Relaxed structures: Lu2CCl2

In Lu2CCl2, a fraction x of the Lu atoms was replaced by Sc. Every composition used one cell of 10 atoms with 4 of these sites, and the atoms and the lattice relaxed.

Lu2CCl2 (started in R-3m), relaxed in optB88-vdW (CP2K):
{"group": "C2/m", "cell": {"a": 6.219, "b": 3.589, "c": 9.172, "beta": 102.94}, "sites": [["C", "2a", 0, 0, 0], ["Cl", "4i", 0.2215, 0, 0.662], ["Lu", "4i", 0.1188, 0.5, 0.8553]]}

Lu3ScC2Cl4 (Pm), relaxed in rVV10 (our DFT code) (doubtful: it relaxed to a cell whose proportions differ from the given one's by over 8%):
{"group": "Pm", "cell": {"a": 6.193, "b": 3.578, "c": 9.219, "beta": 102.93}, "sites": [["C", "1a", 0.003, 0, 0.9972], ["C", "1b", 0.4941, 0.5, 0.9967], ["Cl", "1a", 0.2125, 0, 0.6705], ["Cl", "1a", 0.7798, 0, 0.3366], ["Cl", "1b", 0.2783, 0.5, 0.3388], ["Cl", "1b", 0.7322, 0.5, 0.6642], ["Lu", "1a", 0.3805, 0, 0.1429], ["Lu", "1a", 0.6157, 0, 0.8503], ["Lu", "1b", 0.881, 0.5, 0.141], ["Sc", "1b", 0.1229, 0.5, 0.8618]]}

Lu3ScC2Cl4 (Pm), relaxed in HSE06+D3(BJ) (our DFT code):
{"group": "Pm", "cell": {"a": 6.112, "b": 3.529, "c": 9.085, "beta": 102.98}, "sites": [["C", "1a", 0.003, 0, 0.9967], ["C", "1b", 0.494, 0.5, 0.9965], ["Cl", "1a", 0.2109, 0, 0.6702], ["Cl", "1a", 0.7805, 0, 0.3374], ["Cl", "1b", 0.2786, 0.5, 0.3397], ["Cl", "1b", 0.7333, 0.5, 0.6635], ["Lu", "1a", 0.3808, 0, 0.1437], ["Lu", "1a", 0.6152, 0, 0.8493], ["Lu", "1b", 0.8811, 0.5, 0.1414], ["Sc", "1b", 0.1226, 0.5, 0.8617]]}

LuScCCl2 (P2/m), relaxed in rVV10 (our DFT code) (doubtful: it relaxed to a cell whose proportions differ from the given one's by over 8%):
{"group": "P2/m", "cell": {"a": 6.123, "b": 3.538, "c": 9.162, "beta": 102.88}, "sites": [["C", "1a", 0, 0, 0], ["C", "1e", 0.5, 0.5, 0], ["Cl", "2m", 0.2115, 0, 0.6709], ["Cl", "2n", 0.2681, 0.5, 0.3379], ["Lu", "2m", 0.3834, 0, 0.1484], ["Sc", "2n", 0.1226, 0.5, 0.8644]]}

LuScCCl2 (P2/m), relaxed in HSE06+D3(BJ) (our DFT code):
{"group": "P2/m", "cell": {"a": 6.037, "b": 3.485, "c": 9.024, "beta": 102.92}, "sites": [["C", "1a", 0, 0, 0], ["C", "1e", 0.5, 0.5, 0], ["Cl", "2m", 0.2098, 0, 0.6705], ["Cl", "2n", 0.2669, 0.5, 0.3389], ["Lu", "2m", 0.3838, 0, 0.1495], ["Sc", "2n", 0.1226, 0.5, 0.8646]]}

LuScCCl2 (P2/m), relaxed in optB88-vdW (CP2K):
{"group": "P2/m", "cell": {"a": 6.076, "b": 3.511, "c": 9.14, "beta": 103.11}, "sites": [["C", "1a", 0, 0, 0], ["C", "1e", 0.5, 0.5, 0], ["Cl", "2m", 0.2099, 0, 0.6719], ["Cl", "2n", 0.2707, 0.5, 0.3363], ["Lu", "2m", 0.3845, 0, 0.1472], ["Sc", "2n", 0.1208, 0.5, 0.8643]]}

LuSc3C2Cl4 (Pm), relaxed in rVV10 (our DFT code) (doubtful: it relaxed to a cell whose proportions differ from the given one's by over 8%):
{"group": "Pm", "cell": {"a": 6.052, "b": 3.495, "c": 9.11, "beta": 102.79}, "sites": [["C", "1a", 0.9948, 0, 0.9968], ["C", "1b", 0.5039, 0.5, 0.9969], ["Cl", "1a", 0.2232, 0, 0.6722], ["Cl", "1a", 0.7877, 0, 0.3308], ["Cl", "1b", 0.269, 0.5, 0.3377], ["Cl", "1b", 0.7243, 0.5, 0.6699], ["Lu", "1a", 0.3826, 0, 0.1454], ["Sc", "1a", 0.6198, 0, 0.8574], ["Sc", "1b", 0.1185, 0.5, 0.8586], ["Sc", "1b", 0.8763, 0.5, 0.1343]]}

LuSc3C2Cl4 (Pm), relaxed in HSE06+D3(BJ) (our DFT code):
{"group": "Pm", "cell": {"a": 5.959, "b": 3.439, "c": 8.97, "beta": 102.82}, "sites": [["C", "1a", 0.9947, 0, 0.9966], ["C", "1b", 0.5037, 0.5, 0.9964], ["Cl", "1a", 0.2226, 0, 0.6716], ["Cl", "1a", 0.7892, 0, 0.3314], ["Cl", "1b", 0.2681, 0.5, 0.3387], ["Cl", "1b", 0.7241, 0.5, 0.6692], ["Lu", "1a", 0.3829, 0, 0.146], ["Sc", "1a", 0.6195, 0, 0.857], ["Sc", "1b", 0.1187, 0.5, 0.8587], ["Sc", "1b", 0.8765, 0.5, 0.1343]]}

Sc2CCl2 (R-3m), relaxed in r2SCAN+D3(BJ) (our DFT code):
{"group": "R-3m", "cell": {"a": 3.424, "c": 26.475}, "sites": [["C", "3a", 0, 0, 0], ["Cl", "6c", 0, 0, 0.2244], ["Sc", "6c", 0, 0, 0.3797]]}

Sc2CCl2 (started in R-3m), relaxed in rVV10 (our DFT code) (doubtful: it relaxed to a cell whose proportions differ from the given one's by over 8%):
{"group": "C2/m", "cell": {"a": 5.978, "b": 3.452, "c": 9.052, "beta": 102.71}, "sites": [["C", "2a", 0, 0, 0], ["Cl", "4i", 0.2234, 0, 0.6703], ["Sc", "4i", 0.12, 0.5, 0.8601]]}

Sc2CCl2 (R-3m), relaxed in HSE06+D3(BJ) (our DFT code):
{"group": "R-3m", "cell": {"a": 3.394, "c": 26.07}, "sites": [["C", "3a", 0, 0, 0], ["Cl", "6c", 0, 0, 0.2232], ["Sc", "6c", 0, 0, 0.38]]}

Sc2CCl2 (started in R-3m), relaxed in optB88-vdW (CP2K):
{"group": "C2/m", "cell": {"a": 5.937, "b": 3.428, "c": 9.01, "beta": 102.78}, "sites": [["C", "2a", 0, 0, 0], ["Cl", "4i", 0.2228, 0, 0.6708], ["Sc", "4i", 0.1196, 0.5, 0.8602]]}
